Relaxed structures: Pt3Ni5

Films of Pt3Ni5 with (11-20) faces were cut to different thicknesses. Each has the bulk's composition, and bare surfaces. Indices refer to the conventional cell of the ordered crystal (R3m). On the cubic axes of the simpler crystal in which Ni and Pt aren't told apart, (11-20) is of the type {110}. The in-plane lattice was held at the bulk's, and all atoms relaxed.

The (11-20) surface of Pt3Ni5 (R3m), 4.0 Å film, spin-polarized, relaxed in PBEsol:
24
Lattice="16.6522 0 0 -0.4182 4.5517 0 0 0 15.639" pbc="T T F"
Pt 14.432 0.533 6.507
Pt 4.216 1.184 6.474
Pt 1.644 3.972 6.475
Ni 8.378 0.024 6.716
Ni 10.229 1.697 6.716
Ni 16.391 2.253 6.655
Ni 6.152 2.878 6.688
Ni 12.028 3.39 6.689
Ni 6.339 0.623 7.82
Ni 12.27 1.097 7.82
Pt 1.878 1.695 7.82
Ni 8.182 2.301 7.82
Pt 14.216 2.807 7.82
Pt 3.99 3.463 7.82
Ni 10.006 3.976 7.82
Ni 16.174 4.524 7.82
Ni 8.378 0.024 8.923
Ni 10.229 1.697 8.923
Ni 12.028 3.39 8.95
Ni 16.391 2.253 8.984
Ni 6.152 2.878 8.951
Pt 14.432 0.533 9.132
Pt 4.216 1.184 9.165
Pt 1.644 3.972 9.164

The (11-20) surface of Pt3Ni5 (R3m), 5.3 Å film, spin-polarized, relaxed in PBEsol:
32
Lattice="16.6522 0 0 -0.4182 4.5517 0 0 0 16.9585" pbc="T T F"
Pt 1.64 3.971 6.44
Pt 14.427 0.509 6.481
Pt 4.219 1.214 6.452
Ni 16.372 2.251 6.671
Ni 8.392 0.027 6.827
Ni 10.213 1.697 6.82
Ni 6.173 2.896 6.762
Ni 12.034 3.364 6.783
Pt 1.856 1.695 7.734
Pt 3.988 3.494 7.729
Ni 6.334 0.659 7.793
Ni 12.268 1.062 7.775
Ni 8.172 2.311 7.81
Pt 14.232 2.783 7.755
Ni 10.023 3.963 7.816
Ni 16.182 4.518 7.766
Ni 8.381 0.035 9.149
Ni 10.232 1.687 9.143
Pt 14.441 0.507 9.204
Pt 4.198 1.218 9.23
Ni 16.391 2.242 9.193
Ni 6.125 2.934 9.165
Ni 12.058 3.338 9.183
Pt 1.647 3.971 9.225
Ni 8.183 2.303 10.131
Ni 10.004 3.973 10.138
Ni 6.382 0.62 10.197
Ni 12.243 1.088 10.175
Ni 16.163 4.527 10.288
Pt 1.849 1.696 10.518
Pt 14.218 2.785 10.477
Pt 4.01 3.49 10.506

The (11-20) surface of Pt3Ni5 (R3m), 6.6 Å film, spin-polarized, relaxed in PBEsol:
40
Lattice="16.6522 0 0 -0.4182 4.5517 0 0 0 18.278" pbc="T T F"
Pt 1.651 3.978 6.448
Pt 14.379 0.537 6.501
Pt 4.255 1.178 6.472
Ni 16.359 2.267 6.678
Ni 8.417 0.007 6.838
Ni 10.205 1.701 6.84
Ni 6.216 2.861 6.771
Ni 11.991 3.393 6.781
Pt 1.86 1.704 7.7
Pt 14.205 2.812 7.733
Pt 4.014 3.457 7.706
Ni 16.156 4.542 7.731
Ni 6.375 0.609 7.826
Ni 12.245 1.101 7.847
Ni 8.19 2.292 7.901
Ni 10.01 3.972 7.897
Ni 8.376 0.034 9.139
Pt 14.446 0.53 9.139
Pt 4.231 1.18 9.139
Ni 10.243 1.681 9.139
Ni 16.386 2.241 9.139
Ni 6.154 2.919 9.139
Ni 12.032 3.363 9.139
Pt 1.6 3.987 9.139
Ni 12.245 1.101 10.431
Ni 8.19 2.292 10.377
Ni 10.01 3.972 10.381
Ni 6.375 0.609 10.452
Pt 14.205 2.812 10.545
Ni 16.156 4.542 10.547
Pt 1.86 1.704 10.578
Pt 4.014 3.457 10.572
Ni 8.417 0.007 11.44
Ni 10.205 1.701 11.438
Ni 6.216 2.861 11.507
Ni 11.991 3.393 11.497
Ni 16.359 2.267 11.6
Pt 14.379 0.537 11.777
Pt 4.255 1.178 11.806
Pt 1.651 3.978 11.83
